Relaxed structures: MgHg3ZnTe5

A uniaxial stress strained MgHg3ZnTe5 along [11-20]. Positive strain is tensile. Indices refer to the conventional cell of the ordered crystal (R3m). The atoms and the rest of the lattice relaxed, so that the only stress is the imposed one.

MgHg3ZnTe5 (R3m), relaxed in HISS:
{"group": "R3m", "cell": {"a": 4.545, "c": 55.6}, "sites": [["Hg", "3a", 0, 0, 0.3996], ["Hg", "3a", 0, 0, 0.8012], ["Hg", "3a", 0, 0, 0.998], ["Mg", "3a", 0, 0, 0.2018], ["Te", "3a", 0, 0, 0.0485], ["Te", "3a", 0, 0, 0.2522], ["Te", "3a", 0, 0, 0.4502], ["Te", "3a", 0, 0, 0.6471], ["Te", "3a", 0, 0, 0.852], ["Zn", "3a", 0, 0, 0.5995]]}

MgHg3ZnTe5 (R3m), -2.4% uniaxial strain along [11-20], relaxed in r2SCAN:
{"group": "Cm", "cell": {"a": 8.004, "b": 4.463, "c": 18.965, "beta": 98.92}, "sites": [["Hg", "2a", 0.0048, 0, 0.0065], ["Hg", "2a", 0.1021, 0.5, 0.8005], ["Hg", "2a", 0.2009, 0, 0.5944], ["Mg", "2a", 0.2996, 0.5, 0.3937], ["Te", "2a", 0.0488, 0.5, 0.6496], ["Te", "2a", 0.1461, 0, 0.4428], ["Te", "2a", 0.2456, 0.5, 0.2437], ["Te", "2a", 0.3524, 0, 0.061], ["Te", "2a", 0.4501, 0.5, 0.8556], ["Zn", "2a", 0.3995, 0, 0.2021]]}

MgHg3ZnTe5 (R3m), -2.4% uniaxial strain along [11-20], relaxed in PBEsol:
{"group": "Cm", "cell": {"a": 7.947, "b": 4.429, "c": 18.801, "beta": 98.95}, "sites": [["Hg", "2a", 0.0045, 0, 0.0064], ["Hg", "2a", 0.1022, 0.5, 0.8008], ["Hg", "2a", 0.201, 0, 0.5952], ["Mg", "2a", 0.2998, 0.5, 0.3934], ["Te", "2a", 0.0486, 0.5, 0.65], ["Te", "2a", 0.1467, 0, 0.4437], ["Te", "2a", 0.2453, 0.5, 0.2426], ["Te", "2a", 0.352, 0, 0.0604], ["Te", "2a", 0.45, 0.5, 0.8556], ["Zn", "2a", 0.3999, 0, 0.2019]]}

MgHg3ZnTe5 (R3m), -2.4% uniaxial strain along [11-20], relaxed in HISS:
{"group": "Cm", "cell": {"a": 7.952, "b": 4.436, "c": 18.852, "beta": 98.88}, "sites": [["Hg", "2a", 0.0042, 0, 0.0056], ["Hg", "2a", 0.1025, 0.5, 0.8007], ["Hg", "2a", 0.2014, 0, 0.5957], ["Mg", "2a", 0.2996, 0.5, 0.3942], ["Te", "2a", 0.049, 0.5, 0.65], ["Te", "2a", 0.1466, 0, 0.4445], ["Te", "2a", 0.2456, 0.5, 0.2437], ["Te", "2a", 0.3516, 0, 0.0594], ["Te", "2a", 0.4502, 0.5, 0.8549], ["Zn", "2a", 0.3993, 0, 0.2013]]}

MgHg3ZnTe5 (R3m), -1.2% uniaxial strain along [11-20], relaxed in r2SCAN:
{"group": "Cm", "cell": {"a": 7.962, "b": 4.518, "c": 18.896, "beta": 98.5}, "sites": [["Hg", "2a", 0.0035, 0, 0.0067], ["Hg", "2a", 0.1012, 0.5, 0.8008], ["Hg", "2a", 0.1996, 0, 0.5947], ["Mg", "2a", 0.2989, 0.5, 0.394], ["Te", "2a", 0.0493, 0.5, 0.6494], ["Te", "2a", 0.1468, 0, 0.4425], ["Te", "2a", 0.2467, 0.5, 0.2435], ["Te", "2a", 0.3529, 0, 0.0607], ["Te", "2a", 0.4509, 0.5, 0.8554], ["Zn", "2a", 0.4001, 0, 0.2023]]}

MgHg3ZnTe5 (R3m), -1.2% uniaxial strain along [11-20], relaxed in PBEsol:
{"group": "Cm", "cell": {"a": 7.904, "b": 4.484, "c": 18.728, "beta": 98.52}, "sites": [["Hg", "2a", 0.0033, 0, 0.0066], ["Hg", "2a", 0.1013, 0.5, 0.8011], ["Hg", "2a", 0.1998, 0, 0.5955], ["Mg", "2a", 0.299, 0.5, 0.3937], ["Te", "2a", 0.0493, 0.5, 0.6497], ["Te", "2a", 0.1472, 0, 0.4435], ["Te", "2a", 0.2464, 0.5, 0.2424], ["Te", "2a", 0.3526, 0, 0.0601], ["Te", "2a", 0.4508, 0.5, 0.8553], ["Zn", "2a", 0.4003, 0, 0.202]]}

MgHg3ZnTe5 (R3m), -1.2% uniaxial strain along [11-20], relaxed in HISS:
{"group": "Cm", "cell": {"a": 7.912, "b": 4.491, "c": 18.785, "beta": 98.48}, "sites": [["Hg", "2a", 0.0031, 0, 0.0059], ["Hg", "2a", 0.1014, 0.5, 0.801], ["Hg", "2a", 0.2, 0, 0.596], ["Mg", "2a", 0.2989, 0.5, 0.3945], ["Te", "2a", 0.0494, 0.5, 0.6497], ["Te", "2a", 0.1473, 0, 0.4443], ["Te", "2a", 0.2467, 0.5, 0.2435], ["Te", "2a", 0.3523, 0, 0.0591], ["Te", "2a", 0.4508, 0.5, 0.8547], ["Zn", "2a", 0.3999, 0, 0.2014]]}

MgHg3ZnTe5 (R3m), +1.2% uniaxial strain along [11-20], relaxed in r2SCAN:
{"group": "Cm", "cell": {"a": 7.877, "b": 4.627, "c": 18.76, "beta": 97.61}, "sites": [["Hg", "2a", 0.0012, 0, 0.0073], ["Hg", "2a", 0.0998, 0.5, 0.8014], ["Hg", "2a", 0.1974, 0, 0.5953], ["Mg", "2a", 0.297, 0.5, 0.3944], ["Te", "2a", 0.0503, 0.5, 0.6489], ["Te", "2a", 0.1478, 0, 0.442], ["Te", "2a", 0.2486, 0.5, 0.2432], ["Te", "2a", 0.3541, 0, 0.0602], ["Te", "2a", 0.4527, 0.5, 0.8549], ["Zn", "2a", 0.4013, 0, 0.2025]]}

MgHg3ZnTe5 (R3m), +1.2% uniaxial strain along [11-20], relaxed in PBEsol:
{"group": "Cm", "cell": {"a": 7.815, "b": 4.593, "c": 18.591, "beta": 97.6}, "sites": [["Hg", "2a", 0.0014, 0, 0.0072], ["Hg", "2a", 0.0999, 0.5, 0.8017], ["Hg", "2a", 0.1977, 0, 0.596], ["Mg", "2a", 0.2967, 0.5, 0.3941], ["Te", "2a", 0.0505, 0.5, 0.6492], ["Te", "2a", 0.148, 0, 0.4429], ["Te", "2a", 0.2482, 0.5, 0.2421], ["Te", "2a", 0.354, 0, 0.0596], ["Te", "2a", 0.4527, 0.5, 0.8548], ["Zn", "2a", 0.401, 0, 0.2023]]}

MgHg3ZnTe5 (R3m), +1.2% uniaxial strain along [11-20], relaxed in HISS:
{"group": "Cm", "cell": {"a": 7.833, "b": 4.6, "c": 18.651, "beta": 97.62}, "sites": [["Hg", "2a", 0.001, 0, 0.0064], ["Hg", "2a", 0.0994, 0.5, 0.8016], ["Hg", "2a", 0.1975, 0, 0.5965], ["Mg", "2a", 0.2975, 0.5, 0.3949], ["Te", "2a", 0.0502, 0.5, 0.6493], ["Te", "2a", 0.1486, 0, 0.4438], ["Te", "2a", 0.2489, 0.5, 0.2432], ["Te", "2a", 0.3536, 0, 0.0585], ["Te", "2a", 0.4521, 0.5, 0.8542], ["Zn", "2a", 0.4012, 0, 0.2017]]}

MgHg3ZnTe5 (R3m), +2.4% uniaxial strain along [11-20], relaxed in r2SCAN:
{"group": "Cm", "cell": {"a": 7.833, "b": 4.682, "c": 18.692, "beta": 97.13}, "sites": [["Hg", "2a", 0.0002, 0, 0.0075], ["Hg", "2a", 0.0993, 0.5, 0.8017], ["Hg", "2a", 0.1965, 0, 0.5955], ["Mg", "2a", 0.2957, 0.5, 0.3946], ["Te", "2a", 0.051, 0.5, 0.6487], ["Te", "2a", 0.148, 0, 0.4418], ["Te", "2a", 0.2493, 0.5, 0.243], ["Te", "2a", 0.3547, 0, 0.0599], ["Te", "2a", 0.4536, 0.5, 0.8547], ["Zn", "2a", 0.4017, 0, 0.2026]]}

MgHg3ZnTe5 (R3m), +2.4% uniaxial strain along [11-20], relaxed in PBEsol:
{"group": "Cm", "cell": {"a": 7.769, "b": 4.647, "c": 18.523, "beta": 97.11}, "sites": [["Hg", "2a", 0.0005, 0, 0.0075], ["Hg", "2a", 0.0993, 0.5, 0.802], ["Hg", "2a", 0.1968, 0, 0.5962], ["Mg", "2a", 0.2954, 0.5, 0.3943], ["Te", "2a", 0.0512, 0.5, 0.649], ["Te", "2a", 0.1482, 0, 0.4426], ["Te", "2a", 0.249, 0.5, 0.2419], ["Te", "2a", 0.3547, 0, 0.0594], ["Te", "2a", 0.4536, 0.5, 0.8546], ["Zn", "2a", 0.4013, 0, 0.2025]]}

MgHg3ZnTe5 (R3m), +2.4% uniaxial strain along [11-20], relaxed in HISS:
{"group": "Cm", "cell": {"a": 7.793, "b": 4.654, "c": 18.583, "beta": 97.15}, "sites": [["Hg", "2a", 0.0001, 0, 0.0067], ["Hg", "2a", 0.0984, 0.5, 0.8019], ["Hg", "2a", 0.1962, 0, 0.5968], ["Mg", "2a", 0.2966, 0.5, 0.3952], ["Te", "2a", 0.0506, 0.5, 0.649], ["Te", "2a", 0.1492, 0, 0.4435], ["Te", "2a", 0.25, 0.5, 0.243], ["Te", "2a", 0.3543, 0, 0.0583], ["Te", "2a", 0.4526, 0.5, 0.8539], ["Zn", "2a", 0.402, 0, 0.2018]]}

MgHg3ZnTe5 (R3m), +2.4% uniaxial strain along [11-20], other dimensions held, relaxed in r2SCAN:
{"group": "Cm", "cell": {"a": 7.92, "b": 4.682, "c": 18.829, "beta": 98.06}, "sites": [["Hg", "2a", 0.0002, 0, 0.9925], ["Hg", "2a", 0.3034, 0.5, 0.4043], ["Hg", "2a", 0.401, 0, 0.1982], ["Mg", "2a", 0.2035, 0, 0.6053], ["Te", "2a", 0.0469, 0, 0.1454], ["Te", "2a", 0.1461, 0.5, 0.9403], ["Te", "2a", 0.2502, 0, 0.757], ["Te", "2a", 0.3515, 0.5, 0.558], ["Te", "2a", 0.4492, 0, 0.3512], ["Zn", "2a", 0.0979, 0.5, 0.7978]]}

MgHg3ZnTe5 (R3m), +2.4% uniaxial strain along [11-20], other dimensions held, relaxed in PBEsol:
{"group": "Cm", "cell": {"a": 7.86, "b": 4.647, "c": 18.659, "beta": 98.07}, "sites": [["Hg", "2a", 0.3034, 0.5, 0.4035], ["Hg", "2a", 0.4009, 0, 0.1979], ["Hg", "2a", 0.4998, 0.5, 0.9926], ["Mg", "2a", 0.2041, 0, 0.6056], ["Te", "2a", 0.0469, 0, 0.1455], ["Te", "2a", 0.1458, 0.5, 0.9409], ["Te", "2a", 0.2503, 0, 0.7581], ["Te", "2a", 0.3516, 0.5, 0.5571], ["Te", "2a", 0.4492, 0, 0.3509], ["Zn", "2a", 0.0981, 0.5, 0.7979]]}

MgHg3ZnTe5 (R3m), +2.4% uniaxial strain along [11-20], other dimensions held, relaxed in HISS:
{"group": "Cm", "cell": {"a": 7.873, "b": 4.654, "c": 18.717, "beta": 98.06}, "sites": [["Hg", "2a", 0.0002, 0, 0.9935], ["Hg", "2a", 0.304, 0.5, 0.403], ["Hg", "2a", 0.402, 0, 0.1981], ["Mg", "2a", 0.203, 0, 0.6048], ["Te", "2a", 0.0478, 0, 0.1461], ["Te", "2a", 0.1461, 0.5, 0.9419], ["Te", "2a", 0.2492, 0, 0.757], ["Te", "2a", 0.3506, 0.5, 0.5562], ["Te", "2a", 0.4498, 0, 0.3509], ["Zn", "2a", 0.0973, 0.5, 0.7986]]}
